NaAgS (I4/mmm)

This crystal was built from NaAgO (I-4m2) by replacing O by S.

We optimised the atoms and lattice with plane-wave r2SCAN in VASP, keeping the symmetry. We then ran the hybrid HSE06@PBE (GPAW) on the result. For comparison we relaxed it with PBE (VASP).

Computing times, on virtual CPUs of a shared server
Method | k-points | One run
r2SCAN (VASP) | 5×5×5 | not given
r2SCAN (GPAW) | 5×5×5 | 37 min on 8 CPUs
PBE (VASP) | 5×5×5 | not given
LAK (VASP) | 5×5×5 | not given
HSE06@PBE (GPAW) | 3×3×3 | 6.3 min on 8 CPUs
One run is the wall time to compute the 12-atom cell from scratch, at fixed geometry with those k-points, plus any analysis of its bands, orbitals and charges, which differs between methods.

The HSE06@PBE k-mesh misses a band edge, which was reached by a step of 0.14 eV along the r2SCAN bands. The formation energy's elemental references include the S8 molecule.

Property | r2SCAN | HSE06@PBE | PBE
Band gap (eV) | 2.20 | 2.86 | 1.83
Formation energy (eV/atom) | −0.719 | n/a | −0.626
Volume per atom (Å³) | 27.49 | n/a | 28.45
Bulk modulus (GPa) | n/a | n/a | 22
Harmonic-mean electron mass (m_e) | 0.467 | n/a | 0.441

In r2SCAN the gap is indirect; the valence edge is mainly S p and Ag d; the conduction edge is mainly Ag d and S s.

At 0 K, PBE finds no imaginary vibration at the zone centre, though the machine-learned potential MACE-MPA-0 finds a vibration that is very soft or unstable.

The crystal is tetragonal (I4/mmm). Its primitive cell in POSCAR format:
NaAgS
1.0
2.7304 -5.4961 5.4961
2.7304 5.4961 -5.4961
-2.7304 5.4961 5.4961
S Na Ag
4 4 4
Direct
0.25 0.0516 0.8016
0.25 0.4484 0.1984
0.9484 0.75 0.1984
0.5516 0.75 0.8016
0.75 0.915 0.165
0.75 0.585 0.835
0.085 0.25 0.835
0.415 0.25 0.165
0.3988 0.6012 0.5
0.1012 0.8988 0.5
0.3988 0.8988 0.7976
0.1012 0.6012 0.2024